Relaxed structures: MgLaNi2Ga2

Biaxial strain was applied to MgLaNi2Ga2 in the (0001) plane. Positive strain is tensile. The atoms and the rest of the lattice relaxed, so that the only stress is the imposed one.

MgLaNi2Ga2 (P-3m1), relaxed in r2SCAN (VASP):
{"group": "P-3m1", "cell": {"a": 4.202, "c": 7.046}, "sites": [["Ga", "2d", "1/3", "2/3", 0.7057], ["La", "1a", 0, 0, 0], ["Mg", "1b", 0, 0, 0.5], ["Ni", "2d", "1/3", "2/3", 0.3579]]}

MgLaNi2Ga2 (P-3m1), relaxed in PBEsol (Quantum ESPRESSO):
{"group": "P-3m1", "cell": {"a": 4.19, "c": 6.926}, "sites": [["Ga", "2d", "1/3", "2/3", 0.7071], ["La", "1a", 0, 0, 0], ["Mg", "1b", 0, 0, 0.5], ["Ni", "2d", "1/3", "2/3", 0.3498]]}

MgLaNi2Ga2 (P-3m1), relaxed in LDA (VASP):
{"group": "P-3m1", "cell": {"a": 4.141, "c": 6.871}, "sites": [["Ga", "2d", "1/3", "2/3", 0.7068], ["La", "1a", 0, 0, 0], ["Mg", "1b", 0, 0, 0.5], ["Ni", "2d", "1/3", "2/3", 0.3516]]}

MgLaNi2Ga2 (P-3m1), relaxed in vdW-DF3-opt2 (Quantum ESPRESSO):
{"group": "P-3m1", "cell": {"a": 4.201, "c": 6.962}, "sites": [["Ga", "2d", "1/3", "2/3", 0.7065], ["La", "1a", 0, 0, 0], ["Mg", "1b", 0, 0, 0.5], ["Ni", "2d", "1/3", "2/3", 0.3488]]}

MgLaNi2Ga2 (P-3m1), relaxed in vdW-DF-C09 (SIESTA):
{"group": "P-3m1", "cell": {"a": 4.202, "c": 6.943}, "sites": [["Ga", "2d", "1/3", "2/3", 0.7113], ["La", "1a", 0, 0, 0], ["Mg", "1b", 0, 0, 0.5], ["Ni", "2d", "1/3", "2/3", 0.3538]]}

MgLaNi2Ga2 (P-3m1), +0.8% biaxial strain in the (0001) plane, relaxed in r2SCAN (VASP):
{"group": "P-3m1", "cell": {"a": 4.236, "c": 7.012}, "sites": [["Ga", "2d", "1/3", "2/3", 0.7047], ["La", "1a", 0, 0, 0], ["Mg", "1b", 0, 0, 0.5], ["Ni", "2d", "1/3", "2/3", 0.3563]]}

MgLaNi2Ga2 (P-3m1), +0.8% biaxial strain in the (0001) plane, relaxed in PBEsol (Quantum ESPRESSO):
{"group": "P-3m1", "cell": {"a": 4.223, "c": 6.887}, "sites": [["Ga", "2d", "1/3", "2/3", 0.7062], ["La", "1a", 0, 0, 0], ["Mg", "1b", 0, 0, 0.5], ["Ni", "2d", "1/3", "2/3", 0.3474]]}

MgLaNi2Ga2 (P-3m1), +0.8% biaxial strain in the (0001) plane, relaxed in LDA (VASP):
{"group": "P-3m1", "cell": {"a": 4.175, "c": 6.83}, "sites": [["Ga", "2d", "1/3", "2/3", 0.7058], ["La", "1a", 0, 0, 0], ["Mg", "1b", 0, 0, 0.5], ["Ni", "2d", "1/3", "2/3", 0.349]]}

MgLaNi2Ga2 (P-3m1), +0.8% biaxial strain in the (0001) plane, relaxed in vdW-DF3-opt2 (Quantum ESPRESSO):
{"group": "P-3m1", "cell": {"a": 4.234, "c": 6.922}, "sites": [["Ga", "2d", "1/3", "2/3", 0.7058], ["La", "1a", 0, 0, 0], ["Mg", "1b", 0, 0, 0.5], ["Ni", "2d", "1/3", "2/3", 0.3466]]}

MgLaNi2Ga2 (P-3m1), +0.8% biaxial strain in the (0001) plane, relaxed in vdW-DF-C09 (SIESTA):
{"group": "P-3m1", "cell": {"a": 4.235, "c": 6.902}, "sites": [["Ga", "2d", "1/3", "2/3", 0.7103], ["La", "1a", 0, 0, 0], ["Mg", "1b", 0, 0, 0.5], ["Ni", "2d", "1/3", "2/3", 0.3502]]}

MgLaNi2Ga2 (P-3m1), +1.6% biaxial strain in the (0001) plane, relaxed in r2SCAN (VASP):
{"group": "P-3m1", "cell": {"a": 4.27, "c": 6.979}, "sites": [["Ga", "2d", "1/3", "2/3", 0.7042], ["La", "1a", 0, 0, 0], ["Mg", "1b", 0, 0, 0.5], ["Ni", "2d", "1/3", "2/3", 0.3547]]}

MgLaNi2Ga2 (P-3m1), +1.6% biaxial strain in the (0001) plane, relaxed in PBEsol (Quantum ESPRESSO):
{"group": "P-3m1", "cell": {"a": 4.257, "c": 6.849}, "sites": [["Ga", "2d", "1/3", "2/3", 0.7055], ["La", "1a", 0, 0, 0], ["Mg", "1b", 0, 0, 0.5], ["Ni", "2d", "1/3", "2/3", 0.3452]]}

MgLaNi2Ga2 (P-3m1), +1.6% biaxial strain in the (0001) plane, relaxed in LDA (VASP):
{"group": "P-3m1", "cell": {"a": 4.208, "c": 6.792}, "sites": [["Ga", "2d", "1/3", "2/3", 0.7052], ["La", "1a", 0, 0, 0], ["Mg", "1b", 0, 0, 0.5], ["Ni", "2d", "1/3", "2/3", 0.3469]]}

MgLaNi2Ga2 (P-3m1), +1.6% biaxial strain in the (0001) plane, relaxed in vdW-DF3-opt2 (Quantum ESPRESSO):
{"group": "P-3m1", "cell": {"a": 4.268, "c": 6.885}, "sites": [["Ga", "2d", "1/3", "2/3", 0.7052], ["La", "1a", 0, 0, 0], ["Mg", "1b", 0, 0, 0.5], ["Ni", "2d", "1/3", "2/3", 0.3447]]}

MgLaNi2Ga2 (P-3m1), +1.6% biaxial strain in the (0001) plane, relaxed in vdW-DF-C09 (SIESTA):
{"group": "P-3m1", "cell": {"a": 4.268, "c": 6.864}, "sites": [["Ga", "2d", "1/3", "2/3", 0.71], ["La", "1a", 0, 0, 0], ["Mg", "1b", 0, 0, 0.5], ["Ni", "2d", "1/3", "2/3", 0.3488]]}

MgLaNi2Ga2 (P-3m1), +2.4% biaxial strain in the (0001) plane, relaxed in r2SCAN (VASP):
{"group": "P-3m1", "cell": {"a": 4.303, "c": 6.948}, "sites": [["Ga", "2d", "1/3", "2/3", 0.7039], ["La", "1a", 0, 0, 0], ["Mg", "1b", 0, 0, 0.5], ["Ni", "2d", "1/3", "2/3", 0.3534]]}

MgLaNi2Ga2 (P-3m1), +2.4% biaxial strain in the (0001) plane, relaxed in PBEsol (Quantum ESPRESSO):
{"group": "P-3m1", "cell": {"a": 4.29, "c": 6.813}, "sites": [["Ga", "2d", "1/3", "2/3", 0.7051], ["La", "1a", 0, 0, 0], ["Mg", "1b", 0, 0, 0.5], ["Ni", "2d", "1/3", "2/3", 0.3433]]}

MgLaNi2Ga2 (P-3m1), +2.4% biaxial strain in the (0001) plane, relaxed in LDA (VASP):
{"group": "P-3m1", "cell": {"a": 4.241, "c": 6.754}, "sites": [["Ga", "2d", "1/3", "2/3", 0.7048], ["La", "1a", 0, 0, 0], ["Mg", "1b", 0, 0, 0.5], ["Ni", "2d", "1/3", "2/3", 0.3451]]}

MgLaNi2Ga2 (P-3m1), +2.4% biaxial strain in the (0001) plane, relaxed in vdW-DF3-opt2 (Quantum ESPRESSO):
{"group": "P-3m1", "cell": {"a": 4.301, "c": 6.848}, "sites": [["Ga", "2d", "1/3", "2/3", 0.7048], ["La", "1a", 0, 0, 0], ["Mg", "1b", 0, 0, 0.5], ["Ni", "2d", "1/3", "2/3", 0.3429]]}

MgLaNi2Ga2 (P-3m1), +2.4% biaxial strain in the (0001) plane, relaxed in vdW-DF-C09 (SIESTA):
{"group": "P-3m1", "cell": {"a": 4.302, "c": 6.82}, "sites": [["Ga", "2d", "1/3", "2/3", 0.7093], ["La", "1a", 0, 0, 0], ["Mg", "1b", 0, 0, 0.5], ["Ni", "2d", "1/3", "2/3", 0.3461]]}

MgLaNi2Ga2 (P-3m1), +2.4% biaxial strain in the (0001) plane, other dimensions held, relaxed in r2SCAN (VASP):
{"group": "P-3m1", "cell": {"a": 4.303, "c": 7.046}, "sites": [["Ga", "2d", "1/3", "2/3", 0.7034], ["La", "1a", 0, 0, 0], ["Mg", "1b", 0, 0, 0.5], ["Ni", "2d", "1/3", "2/3", 0.3567]]}

MgLaNi2Ga2 (P-3m1), +2.4% biaxial strain in the (0001) plane, other dimensions held, relaxed in PBEsol (Quantum ESPRESSO):
{"group": "P-3m1", "cell": {"a": 4.29, "c": 6.926}, "sites": [["Ga", "2d", "1/3", "2/3", 0.704], ["La", "1a", 0, 0, 0], ["Mg", "1b", 0, 0, 0.5], ["Ni", "2d", "1/3", "2/3", 0.3466]]}

MgLaNi2Ga2 (P-3m1), +2.4% biaxial strain in the (0001) plane, other dimensions held, relaxed in LDA (VASP):
{"group": "P-3m1", "cell": {"a": 4.241, "c": 6.87}, "sites": [["Ga", "2d", "1/3", "2/3", 0.7039], ["La", "1a", 0, 0, 0], ["Mg", "1b", 0, 0, 0.5], ["Ni", "2d", "1/3", "2/3", 0.3486]]}

MgLaNi2Ga2 (P-3m1), +2.4% biaxial strain in the (0001) plane, other dimensions held, relaxed in vdW-DF3-opt2 (Quantum ESPRESSO):
{"group": "P-3m1", "cell": {"a": 4.301, "c": 6.962}, "sites": [["Ga", "2d", "1/3", "2/3", 0.7042], ["La", "1a", 0, 0, 0], ["Mg", "1b", 0, 0, 0.5], ["Ni", "2d", "1/3", "2/3", 0.3465]]}

MgLaNi2Ga2 (P-3m1), +2.4% biaxial strain in the (0001) plane, other dimensions held, relaxed in vdW-DF-C09 (SIESTA):
{"group": "P-3m1", "cell": {"a": 4.302, "c": 6.946}, "sites": [["Ga", "2d", "1/3", "2/3", 0.7093], ["La", "1a", 0, 0, 0], ["Mg", "1b", 0, 0, 0.5], ["Ni", "2d", "1/3", "2/3", 0.3519]]}
